Relaxed structures: CsRbMg2Sb2

One point defect at a time was put into CsRbMg2Sb2: Mg vacancy; Cs vacancy. The perfect cell has 24 atoms. Its lattice was held, and the atoms relaxed.

CsRbMg2Sb2 (P4mm), relaxed in vdW-DF3-opt2 (Quantum ESPRESSO):
{"group": "P4mm", "cell": {"a": 4.888, "c": 8.695}, "sites": [["Cs", "1a", 0, 0, 0.9928], ["Mg", "2c", 0, 0.5, 0.3537], ["Rb", "1b", 0.5, 0.5, 0.7001], ["Sb", "1a", 0, 0, 0.5404], ["Sb", "1b", 0.5, 0.5, 0.168]]}

A neutral Mg vacancy in CsRbMg2Sb2 (P4mm), 24-atom cell, spin-polarized, relaxed in r2SCAN (our DFT code):
{"group": "Imm2", "cell": {"a": 9.837, "b": 9.837, "c": 17.673}, "sites": [["Cs", "4d", 0, 0.2515, 0.0051], ["Cs", "4d", 0, 0.2571, 0.4981], ["Mg", "2a", 0, 0, 0.3264], ["Mg", "2a", 0, 0, 0.8188], ["Mg", "2b", 0, 0.5, 0.8226], ["Mg", "8e", 0.2488, 0.2516, 0.8228], ["Rb", "4c", 0.2414, 0.5, 0.1592], ["Rb", "4c", 0.2483, 0.5, 0.6498], ["Sb", "4c", 0.2416, 0, 0.9095], ["Sb", "4c", 0.248, 0.5, 0.9149], ["Sb", "4d", 0, 0.241, 0.2343], ["Sb", "4d", 0, 0.2523, 0.7294]]}

A neutral Mg vacancy in CsRbMg2Sb2 (P4mm), 24-atom cell, spin-polarized, relaxed in PBEsol (our DFT code):
{"group": "Imm2", "cell": {"a": 9.752, "b": 9.752, "c": 17.378}, "sites": [["Cs", "4d", 0, 0.2505, 0.0036], ["Cs", "4d", 0, 0.2563, 0.4966], ["Mg", "2a", 0, 0, 0.3259], ["Mg", "2a", 0, 0, 0.82], ["Mg", "2b", 0, 0.5, 0.8228], ["Mg", "8e", 0.249, 0.2513, 0.823], ["Rb", "4c", 0.2421, 0.5, 0.1591], ["Rb", "4c", 0.2493, 0.5, 0.6503], ["Sb", "4c", 0.244, 0, 0.9117], ["Sb", "4c", 0.2482, 0.5, 0.9175], ["Sb", "4d", 0, 0.2433, 0.233], ["Sb", "4d", 0, 0.2521, 0.7277]]}

A neutral Cs vacancy in CsRbMg2Sb2 (P4mm), 24-atom cell, relaxed in r2SCAN (our DFT code):
{"group": "I4mm", "cell": {"a": 9.837, "c": 17.673}, "sites": [["Cs", "2a", 0, 0, 0.5031], ["Cs", "4b", 0, 0.5, 0.0037], ["Mg", "8d", 0, 0.2451, 0.8247], ["Mg", "8d", 0, 0.25, 0.3244], ["Rb", "8c", 0.2414, 0.2414, 0.147], ["Sb", "2a", 0, 0, 0.2349], ["Sb", "2a", 0, 0, 0.7289], ["Sb", "4b", 0, 0.5, 0.2335], ["Sb", "8c", 0.2493, 0.2493, 0.9137]]}

A neutral Cs vacancy in CsRbMg2Sb2 (P4mm), 24-atom cell, relaxed in PBEsol (our DFT code):
{"group": "I4mm", "cell": {"a": 9.752, "c": 17.378}, "sites": [["Cs", "2a", 0, 0, 0.501], ["Cs", "4b", 0, 0.5, 0.0017], ["Mg", "8d", 0, 0.2451, 0.8247], ["Mg", "8d", 0, 0.2498, 0.3247], ["Rb", "8c", 0.2418, 0.2418, 0.1475], ["Sb", "2a", 0, 0, 0.2329], ["Sb", "2a", 0, 0, 0.7266], ["Sb", "4b", 0, 0.5, 0.2316], ["Sb", "8c", 0.2492, 0.2492, 0.9164]]}

A neutral Cs vacancy in CsRbMg2Sb2 (P4mm), 24-atom cell, relaxed in vdW-DF3-opt2 (Quantum ESPRESSO):
{"group": "I4mm", "cell": {"a": 9.777, "c": 17.391}, "sites": [["Cs", "2a", 0, 0, 0.503], ["Cs", "4b", 0, 0.5, 0.0039], ["Mg", "8d", 0, 0.2449, 0.8249], ["Mg", "8d", 0, 0.2499, 0.3248], ["Rb", "8c", 0.2414, 0.2414, 0.1453], ["Sb", "2a", 0, 0, 0.2322], ["Sb", "2a", 0, 0, 0.7263], ["Sb", "4b", 0, 0.5, 0.2315], ["Sb", "8c", 0.2489, 0.2489, 0.917]]}
